Relaxed structures: In7Sn3

In In7Sn3, one In atom in 28 (6-fold site) was replaced by Ga, Cd or Pb. All runs used one cell of 40 atoms, in which the atoms and the lattice relaxed.

In7Sn3 (P63mc), relaxed in PBEsol:
{"group": "P6_3mc", "cell": {"a": 10.252, "c": 5.876}, "sites": [["In", "2b", "1/3", "2/3", 0.9793], ["In", "6c", 0.0707, 0.5353, 0.6494], ["In", "6c", 0.114, 0.228, 0.8111], ["Sn", "6c", 0.1989, 0.3978, 0.2932]]}

In7Sn3 (P63mc), relaxed in r2SCAN (doubtful: it relaxed to a cell whose proportions differ from the given one's by over 8%):
{"group": "P6_3mc", "cell": {"a": 10.838, "c": 5.442}, "sites": [["In", "2b", "1/3", "2/3", 0.9959], ["In", "6c", 0.0769, 0.5384, 0.6385], ["In", "6c", 0.1097, 0.2193, 0.8088], ["Sn", "6c", 0.1955, 0.3909, 0.3008]]}

In7Sn3 (P63mc), relaxed in HSE06:
{"group": "P6_3mc", "cell": {"a": 10.411, "c": 5.92}, "sites": [["In", "2b", "1/3", "2/3", 0.5105], ["In", "6c", 0.0732, 0.5366, 0.8549], ["In", "6c", 0.1164, 0.2328, 0.6878], ["Sn", "6c", 0.1968, 0.3936, 0.207]]}

Ga substituting for In (6-fold site) in In7Sn3 (P63mc), 1 in 28, relaxed in PBEsol:
{"group": "P3m1", "cell": {"a": 10.213, "c": 11.726}, "sites": [["Ga", "1b", "1/3", "2/3", 0.0007], ["In", "1b", "1/3", "2/3", 0.4844], ["In", "1c", "2/3", "1/3", 0.2626], ["In", "1c", "2/3", "1/3", 0.7173], ["In", "3d", 0.0664, 0.5332, 0.3153], ["In", "3d", 0.086, 0.543, 0.8439], ["In", "3d", 0.1074, 0.2149, 0.9067], ["In", "3d", 0.1259, 0.2517, 0.4001], ["In", "3d", 0.2162, 0.1081, 0.6479], ["In", "3d", 0.2278, 0.1139, 0.1617], ["In", "3d", 0.5259, 0.0518, 0.5769], ["In", "3d", 0.5473, 0.0946, 0.0741], ["Sn", "3d", 0.201, 0.4019, 0.1315], ["Sn", "3d", 0.2025, 0.405, 0.6594], ["Sn", "3d", 0.389, 0.1945, 0.4081], ["Sn", "3d", 0.4036, 0.2018, 0.8795]]}

Ga substituting for In (6-fold site) in In7Sn3 (P63mc), 1 in 28, relaxed in r2SCAN:
{"group": "P3m1", "cell": {"a": 10.349, "c": 11.872}, "sites": [["Ga", "1b", "1/3", "2/3", 0.0127], ["In", "1b", "1/3", "2/3", 0.4849], ["In", "1c", "2/3", "1/3", 0.2936], ["In", "1c", "2/3", "1/3", 0.7141], ["In", "3d", 0.0417, 0.5208, 0.2911], ["In", "3d", 0.088, 0.544, 0.8547], ["In", "3d", 0.1022, 0.2043, 0.9172], ["In", "3d", 0.1603, 0.3206, 0.4057], ["In", "3d", 0.2034, 0.1017, 0.6406], ["In", "3d", 0.2141, 0.107, 0.1768], ["In", "3d", 0.5265, 0.053, 0.571], ["In", "3d", 0.562, 0.124, 0.0618], ["Sn", "3d", 0.1977, 0.3955, 0.1265], ["Sn", "3d", 0.2031, 0.4063, 0.6759], ["Sn", "3d", 0.3585, 0.1792, 0.4128], ["Sn", "3d", 0.3911, 0.1956, 0.8579]]}

Ga substituting for In (6-fold site) in In7Sn3 (P63mc), 1 in 28, relaxed in HSE06:
{"group": "P3m1", "cell": {"a": 10.336, "c": 11.92}, "sites": [["Ga", "1b", "1/3", "2/3", 0.0166], ["In", "1b", "1/3", "2/3", 0.4799], ["In", "1c", "2/3", "1/3", 0.2832], ["In", "1c", "2/3", "1/3", 0.7126], ["In", "3d", 0.0571, 0.5286, 0.3036], ["In", "3d", 0.091, 0.5455, 0.8522], ["In", "3d", 0.1054, 0.2107, 0.9095], ["In", "3d", 0.1442, 0.2884, 0.4034], ["In", "3d", 0.2101, 0.105, 0.6444], ["In", "3d", 0.2397, 0.1198, 0.1654], ["In", "3d", 0.5246, 0.0492, 0.5738], ["In", "3d", 0.5556, 0.1112, 0.0684], ["Sn", "3d", 0.1961, 0.3921, 0.1282], ["Sn", "3d", 0.205, 0.4099, 0.6684], ["Sn", "3d", 0.3706, 0.1853, 0.4125], ["Sn", "3d", 0.399, 0.1995, 0.8664]]}

Cd substituting for In (6-fold site) in In7Sn3 (P63mc), 1 in 28, relaxed in PBEsol:
{"group": "P3m1", "cell": {"a": 10.229, "c": 11.751}, "sites": [["Cd", "1b", "1/3", "2/3", 0.9941], ["In", "1b", "1/3", "2/3", 0.4867], ["In", "1c", "2/3", "1/3", 0.2391], ["In", "1c", "2/3", "1/3", 0.7367], ["In", "3d", 0.0683, 0.5341, 0.3232], ["In", "3d", 0.0807, 0.5404, 0.8286], ["In", "3d", 0.1124, 0.2249, 0.9073], ["In", "3d", 0.1144, 0.2288, 0.4034], ["In", "3d", 0.2258, 0.1129, 0.6557], ["In", "3d", 0.2275, 0.1138, 0.1568], ["In", "3d", 0.5335, 0.067, 0.5773], ["In", "3d", 0.5358, 0.0717, 0.0729], ["Sn", "3d", 0.1992, 0.3984, 0.6458], ["Sn", "3d", 0.2002, 0.4004, 0.1445], ["Sn", "3d", 0.3994, 0.1997, 0.8936], ["Sn", "3d", 0.3995, 0.1998, 0.399]]}

Cd substituting for In (6-fold site) in In7Sn3 (P63mc), 1 in 28, relaxed in r2SCAN:
{"group": "P3m1", "cell": {"a": 10.414, "c": 11.716}, "sites": [["Cd", "1b", "1/3", "2/3", 0.999], ["In", "1b", "1/3", "2/3", 0.4908], ["In", "1c", "2/3", "1/3", 0.2429], ["In", "1c", "2/3", "1/3", 0.7442], ["In", "3d", 0.0701, 0.535, 0.3212], ["In", "3d", 0.0838, 0.5419, 0.8253], ["In", "3d", 0.1137, 0.2273, 0.9089], ["In", "3d", 0.1155, 0.231, 0.4032], ["In", "3d", 0.226, 0.113, 0.6566], ["In", "3d", 0.2279, 0.1139, 0.1573], ["In", "3d", 0.5357, 0.0714, 0.5756], ["In", "3d", 0.5364, 0.0727, 0.07], ["Sn", "3d", 0.1965, 0.393, 0.6444], ["Sn", "3d", 0.197, 0.3941, 0.146], ["Sn", "3d", 0.3923, 0.1961, 0.8944], ["Sn", "3d", 0.3935, 0.1967, 0.3985]]}

Cd substituting for In (6-fold site) in In7Sn3 (P63mc), 1 in 28, relaxed in HSE06:
{"group": "P3m1", "cell": {"a": 10.369, "c": 11.883}, "sites": [["Cd", "1b", "1/3", "2/3", 0.9983], ["In", "1b", "1/3", "2/3", 0.4904], ["In", "1c", "2/3", "1/3", 0.2413], ["In", "1c", "2/3", "1/3", 0.7426], ["In", "3d", 0.0702, 0.5351, 0.3214], ["In", "3d", 0.0824, 0.5412, 0.8252], ["In", "3d", 0.1144, 0.2289, 0.9087], ["In", "3d", 0.1155, 0.2309, 0.4043], ["In", "3d", 0.2293, 0.1147, 0.6573], ["In", "3d", 0.2321, 0.116, 0.1577], ["In", "3d", 0.5354, 0.0708, 0.5754], ["In", "3d", 0.5361, 0.0722, 0.0704], ["Sn", "3d", 0.1974, 0.3948, 0.6442], ["Sn", "3d", 0.1978, 0.3955, 0.1457], ["Sn", "3d", 0.3953, 0.1977, 0.8942], ["Sn", "3d", 0.3969, 0.1984, 0.3983]]}

Pb substituting for In (6-fold site) in In7Sn3 (P63mc), 1 in 28, relaxed in PBEsol:
{"group": "P3m1", "cell": {"a": 10.28, "c": 11.8}, "sites": [["In", "1b", "1/3", "2/3", 0.5072], ["In", "1c", "2/3", "1/3", 0.2139], ["In", "1c", "2/3", "1/3", 0.7738], ["In", "3d", 0.0465, 0.5232, 0.8051], ["In", "3d", 0.0757, 0.5379, 0.3412], ["In", "3d", 0.1072, 0.2144, 0.4134], ["In", "3d", 0.137, 0.274, 0.9034], ["In", "3d", 0.2102, 0.1051, 0.1463], ["In", "3d", 0.2523, 0.1262, 0.6622], ["In", "3d", 0.5246, 0.0491, 0.0745], ["In", "3d", 0.5538, 0.1076, 0.5664], ["Pb", "1b", "1/3", "2/3", 0.9745], ["Sn", "3d", 0.1925, 0.385, 0.6402], ["Sn", "3d", 0.2022, 0.4044, 0.1665], ["Sn", "3d", 0.3784, 0.1892, 0.915], ["Sn", "3d", 0.3962, 0.1981, 0.3696]]}

Pb substituting for In (6-fold site) in In7Sn3 (P63mc), 1 in 28, relaxed in r2SCAN:
{"group": "P3m1", "cell": {"a": 10.362, "c": 12.132}, "sites": [["In", "1b", "1/3", "2/3", 0.5336], ["In", "1c", "2/3", "1/3", 0.2106], ["In", "1c", "2/3", "1/3", 0.799], ["In", "3d", 0.0462, 0.5231, 0.7886], ["In", "3d", 0.0852, 0.5426, 0.3556], ["In", "3d", 0.1018, 0.2036, 0.4184], ["In", "3d", 0.1546, 0.3092, 0.9005], ["In", "3d", 0.1997, 0.0998, 0.1384], ["In", "3d", 0.2902, 0.1451, 0.6734], ["In", "3d", 0.524, 0.0481, 0.07], ["In", "3d", 0.5629, 0.1258, 0.5526], ["Pb", "1b", "1/3", "2/3", 0.9816], ["Sn", "3d", 0.1805, 0.3611, 0.6339], ["Sn", "3d", 0.2016, 0.4033, 0.185], ["Sn", "3d", 0.3586, 0.1793, 0.9225], ["Sn", "3d", 0.3828, 0.1914, 0.3465]]}

Pb substituting for In (6-fold site) in In7Sn3 (P63mc), 1 in 28, relaxed in HSE06:
{"group": "P3m1", "cell": {"a": 10.389, "c": 12.07}, "sites": [["In", "1b", "1/3", "2/3", 0.5355], ["In", "1c", "2/3", "1/3", 0.2148], ["In", "1c", "2/3", "1/3", 0.7854], ["In", "3d", 0.0467, 0.5234, 0.7942], ["In", "3d", 0.0905, 0.5452, 0.3511], ["In", "3d", 0.1038, 0.2075, 0.4162], ["In", "3d", 0.1472, 0.2943, 0.9045], ["In", "3d", 0.2027, 0.1013, 0.141], ["In", "3d", 0.2836, 0.1418, 0.6716], ["In", "3d", 0.5242, 0.0483, 0.0733], ["In", "3d", 0.5592, 0.1184, 0.5526], ["Pb", "1b", "1/3", "2/3", 0.9751], ["Sn", "3d", 0.1823, 0.3645, 0.6362], ["Sn", "3d", 0.2037, 0.4074, 0.1752], ["Sn", "3d", 0.3683, 0.1842, 0.9218], ["Sn", "3d", 0.3855, 0.1927, 0.3524]]}
